Relaxed structures: Ge5Si7

The amount of Al in Ge5Si7 was varied, by putting it in place of one Si atom (site 2 of 7) in cells of 36, 24 and 12 atoms. In each cell the atoms and the lattice relaxed.

Ge5Si7 (Cm), relaxed in r2SCAN (VASP):
{"group": "Cm", "cell": {"a": 12.971, "b": 3.919, "c": 11.058, "beta": 115.26}, "sites": [["Ge", "2a", 0.0011, 0, 0.7483], ["Ge", "2a", 0.1639, 0.5, 0.5792], ["Ge", "2a", 0.1697, 0, 0.9637], ["Ge", "2a", 0.332, 0, 0.4136], ["Ge", "2a", 0.3332, 0.5, 0.7952], ["Si", "2a", 0.0016, 0.5, 0.1275], ["Si", "2a", 0.1633, 0, 0.4531], ["Si", "2a", 0.1669, 0.5, 0.0878], ["Si", "2a", 0.3339, 0.5, 0.2886], ["Si", "2a", 0.3371, 0, 0.9225], ["Si", "2a", 0.4984, 0, 0.6227], ["Si", "2a", 0.4989, 0.5, 0.2479]]}

Al substituting for Si (site 2 of 7) in Ge5Si7 (Cm), 4.76% Al, relaxed in PBEsol (GPAW):
36
Lattice="6.5068 -5.8801 -0.0175 -6.5068 -5.8801 0.0175 4.7591 0 -10.0618" pbc="T T T"
Si 6.465 -5.88 -9.219
Si 0.025 -3.902 -9.17
Si 6.531 -1.978 -9.188
Si 4.207 -9.796 -8.781
Si 4.151 -5.88 -8.789
Si 4.207 -1.964 -8.781
Si 3.564 -7.846 -7.568
Si -2.865 -5.88 -7.57
Si 3.564 -3.914 -7.568
Al 7.758 -5.88 -7.174
Si 1.228 -7.843 -7.141
Si 1.228 -3.917 -7.141
Ge 7.085 -7.864 -5.897
Ge 0.628 -5.88 -5.891
Ge 7.085 -3.896 -5.897
Si 4.722 -7.86 -5.501
Si -1.749 -5.88 -5.498
Si 4.722 -3.9 -5.501
Ge 4.109 -9.814 -4.239
Ge 4.146 -5.88 -4.244
Ge 4.109 -1.946 -4.239
Si 1.751 -9.796 -3.798
Si 1.788 -5.88 -3.789
Si 1.751 -1.964 -3.798
Ge 1.212 -7.843 -2.526
Ge 1.212 -3.918 -2.526
Ge 1.197 0 -2.534
Ge -1.202 -7.84 -2.057
Ge 5.308 -5.88 -2.071
Ge -1.202 -3.92 -2.057
Si -1.746 -9.805 -0.765
Si -1.777 -5.88 -0.776
Si -1.746 -1.955 -0.765
Ge 2.386 -7.826 -0.377
Ge -4.143 -5.88 -0.355
Ge 2.386 -3.934 -0.377

Al substituting for Si (site 2 of 7) in Ge5Si7 (Cm), 7.14% Al, relaxed in PBEsol (GPAW):
24
Lattice="-6.5148 1.9475 0.0255 0.0071 7.8135 0.0044 -1.7414 -1.9606 -10.0894" pbc="T T T"
Si -6.522 1.911 -9.241
Si -6.479 5.867 -9.178
Si -2.313 -0.013 -8.821
Si -2.292 3.907 -8.799
Si -2.848 1.945 -7.602
Si -2.935 5.856 -7.581
Al -5.246 1.951 -7.183
Si -5.274 5.853 -7.15
Ge -5.937 7.782 -5.867
Ge -5.907 3.919 -5.836
Si -1.759 1.969 -5.51
Si -1.786 5.836 -5.506
Ge -2.379 -0.001 -4.252
Ge -2.403 3.899 -4.215
Si -4.738 7.791 -3.806
Si -4.753 3.924 -3.749
Ge -5.317 1.926 -2.54
Ge -5.293 5.878 -2.479
Ge -1.207 -0.01 -2.072
Ge -1.192 3.914 -2.058
Si -1.755 1.951 -0.782
Si -1.756 5.86 -0.754
Ge -4.126 1.942 -0.396
Ge -4.132 5.855 -0.329

Al substituting for Si (site 2 of 7) in Ge5Si7 (Cm), 7.14% Al, relaxed in r2SCAN (VASP):
24
Lattice="-6.5119 1.9482 0.0239 0.0054 7.8107 0.0024 -1.7418 -1.9569 -10.0861" pbc="T T T"
Si -6.519 1.92 -9.242
Si -6.479 5.867 -9.181
Si -2.313 -0.008 -8.821
Si -2.295 3.906 -8.799
Si -2.853 1.947 -7.598
Si -2.932 5.856 -7.579
Al -5.251 1.951 -7.18
Si -5.274 5.853 -7.151
Ge -5.933 7.781 -5.862
Ge -5.908 3.922 -5.836
Si -1.76 1.967 -5.507
Si -1.784 5.837 -5.503
Ge -2.379 0 -4.247
Ge -2.401 3.9 -4.216
Si -4.749 3.922 -3.753
Si -4.738 7.79 -3.802
Ge -5.313 1.93 -2.539
Ge -5.294 5.874 -2.486
Ge -1.205 -0.008 -2.071
Ge -1.194 3.911 -2.059
Si -1.757 1.95 -0.784
Si -1.755 5.859 -0.761
Ge -4.127 1.945 -0.394
Ge -4.13 5.855 -0.339

Al substituting for Si (site 2 of 7) in Ge5Si7 (Cm), 14.3% Al, relaxed in PBEsol (GPAW):
12
Lattice="0 -3.9114 0 -6.5804 1.9557 0.0144 -1.7723 1.9557 -10.0934" pbc="T T T"
Si -6.592 1.956 -9.265
Si -2.321 0 -8.836
Si -2.883 -1.956 -7.612
Al -5.3 1.956 -7.191
Ge -6.028 0 -5.811
Si -1.808 -1.956 -5.502
Ge -2.443 0 -4.232
Si -4.806 0 -3.771
Ge -5.384 1.956 -2.515
Ge -1.224 0 -2.071
Si -1.782 -1.956 -0.776
Ge -4.166 -1.956 -0.382
